Relaxed structures: Rh2Co4Pt

Films of Rh2Co4Pt with (11-20) faces were cut to different thicknesses. Each has the bulk's composition, and bare surfaces. The in-plane lattice was held at the bulk's, and all atoms relaxed.

Rh2Co4Pt (R3m), spin-polarized, relaxed in r2SCAN:
{"group": "R3m", "cell": {"a": 2.634, "c": 44.162}, "sites": [["Co", "3a", 0, 0, 0.1399], ["Co", "3a", 0, 0, 0.2898], ["Co", "3a", 0, 0, 0.4288], ["Co", "3a", 0, 0, 0.9998], ["Pt", "3a", 0, 0, 0.5741], ["Rh", "3a", 0, 0, 0.7144], ["Rh", "3a", 0, 0, 0.8532]]}

The (11-20) surface of Rh2Co4Pt (R3m), 3.9 Å film, spin-polarized, relaxed in PBEsol:
21
Lattice="14.6347 -0.0001 0 -0.4658 4.4983 0 0 0 15.611" pbc="T T F"
Pt 3.638 4.188 6.436
Rh 6.104 2.875 6.56
Rh 12.175 3.526 6.566
Co 10.377 0.304 6.701
Co 1.871 0.952 6.682
Co 8.286 1.619 6.699
Co -0.178 2.274 6.704
Co 0.018 0.03 7.805
Rh 6.282 0.611 7.805
Rh 12.414 1.278 7.805
Pt 3.91 1.944 7.805
Co 10.161 2.548 7.805
Co 1.687 3.188 7.805
Co 8.039 3.906 7.805
Co 10.377 0.304 8.91
Co 1.871 0.952 8.929
Co 8.286 1.619 8.912
Co -0.178 2.274 8.907
Rh 12.175 3.526 9.045
Rh 6.104 2.875 9.051
Pt 3.638 4.188 9.175

The (11-20) surface of Rh2Co4Pt (R3m), 5.2 Å film, spin-polarized, relaxed in PBEsol:
28
Lattice="14.6347 -0.0001 0 -0.4658 4.4983 0 0 0 16.9165" pbc="T T F"
Pt 3.617 4.214 6.421
Rh 6.148 2.863 6.523
Rh 12.172 3.536 6.533
Co 10.386 0.315 6.795
Co 1.851 0.974 6.779
Co 8.313 1.593 6.79
Co -0.208 2.251 6.793
Rh 6.29 0.606 7.725
Pt 3.924 1.964 7.697
Rh 12.405 1.285 7.771
Co 10.178 2.583 7.769
Co 1.655 3.239 7.77
Co 8.039 3.828 7.791
Co -0.456 4.486 7.773
Co 10.411 0.334 9.147
Co 1.888 0.989 9.146
Co 8.272 1.579 9.126
Co -0.223 2.237 9.143
Rh 12.173 3.534 9.146
Rh 6.057 2.856 9.191
Pt 3.691 4.214 9.22
Co 0.025 0.002 10.124
Co 10.153 2.564 10.121
Co 1.618 3.223 10.138
Co 8.08 3.842 10.126
Rh 6.381 0.614 10.393
Rh 12.405 1.287 10.383
Pt 3.85 1.965 10.496

The (11-20) surface of Rh2Co4Pt (R3m), 5.2 Å film, spin-polarized, relaxed in r2SCAN:
28
Lattice="14.801 0.0041 0 -0.4698 4.537 0 0 0 16.9165" pbc="T T F"
Pt 3.65 4.266 6.395
Rh 6.231 2.849 6.485
Rh 12.309 3.579 6.52
Co 10.508 0.291 6.817
Co 1.894 0.953 6.798
Co 8.398 1.62 6.818
Co -0.212 2.32 6.819
Rh 6.361 0.581 7.704
Rh 12.544 1.307 7.744
Pt 3.967 2.004 7.684
Co 1.687 3.268 7.742
Co 14.798 0.011 7.773
Co 10.315 2.594 7.764
Co 8.105 3.876 7.781
Co 8.34 1.607 9.135
Co 14.563 2.28 9.143
Co 10.55 0.325 9.152
Co 1.922 0.999 9.174
Rh 6.126 2.85 9.213
Rh 12.309 3.575 9.173
Pt 3.732 4.273 9.232
Co 0.023 0.051 10.097
Co 10.273 2.56 10.1
Co 1.659 3.221 10.118
Co 8.163 3.889 10.099
Rh 6.466 0.581 10.431
Rh 12.544 1.311 10.396
Pt 3.885 1.997 10.522

The (11-20) surface of Rh2Co4Pt (R3m), 6.5 Å film, spin-polarized, relaxed in PBEsol:
35
Lattice="14.6347 -0.0001 0 -0.4658 4.4983 0 0 0 18.222" pbc="T T F"
Pt 3.617 4.192 6.415
Rh 6.141 2.884 6.532
Rh 12.172 3.535 6.576
Co 10.385 0.297 6.784
Co 1.829 0.945 6.758
Co 8.34 1.621 6.785
Co -0.208 2.257 6.778
Rh 6.314 0.624 7.717
Pt 3.91 1.947 7.67
Co 0.017 0.017 7.849
Rh 12.403 1.286 7.764
Co 1.644 3.199 7.806
Co 8.053 3.857 7.844
Co 10.17 2.561 7.851
Co 10.374 0.301 9.111
Co 1.879 1.019 9.111
Co 8.265 1.568 9.111
Co -0.181 2.288 9.111
Rh 6.083 2.874 9.111
Rh 12.176 3.538 9.111
Pt 3.666 4.187 9.111
Co 0.017 0.017 10.373
Co 10.17 2.561 10.371
Co 1.644 3.199 10.416
Co 8.053 3.857 10.378
Rh 6.314 0.624 10.505
Rh 12.403 1.286 10.458
Pt 3.91 1.947 10.552
Co 10.385 0.297 11.438
Co 8.34 1.621 11.437
Co -0.208 2.257 11.444
Co 1.829 0.945 11.464
Rh 12.172 3.535 11.646
Rh 6.141 2.884 11.69
Pt 3.617 4.192 11.807

The (11-20) surface of Rh2Co4Pt (R3m), 6.5 Å film, spin-polarized, relaxed in r2SCAN:
35
Lattice="14.801 0.0041 0 -0.4698 4.537 0 0 0 18.222" pbc="T T F"
Pt 3.636 4.225 6.401
Rh 6.232 2.875 6.5
Rh 12.307 3.583 6.556
Co 10.511 0.285 6.798
Co 1.849 0.938 6.754
Co 8.426 1.64 6.803
Co -0.214 2.351 6.773
Pt 3.964 1.961 7.647
Rh 6.391 0.594 7.693
Rh 12.558 1.309 7.734
Co 10.301 2.592 7.849
Co 1.698 3.194 7.763
Co 0.006 0.013 7.861
Co 8.12 3.9 7.852
Co 10.526 0.326 9.111
Co 1.864 1.083 9.111
Co 8.333 1.581 9.111
Co -0.191 2.334 9.111
Rh 6.171 2.87 9.111
Rh 12.302 3.584 9.111
Pt 3.69 4.222 9.111
Co 0.006 0.013 10.361
Co 10.301 2.592 10.373
Co 8.12 3.9 10.37
Rh 6.391 0.594 10.529
Rh 12.558 1.309 10.488
Co 1.698 3.194 10.459
Pt 3.964 1.961 10.575
Co 10.511 0.285 11.424
Co 8.426 1.64 11.419
Co -0.214 2.351 11.449
Co 1.849 0.938 11.468
Rh 6.232 2.875 11.722
Rh 12.307 3.583 11.666
Pt 3.636 4.225 11.821
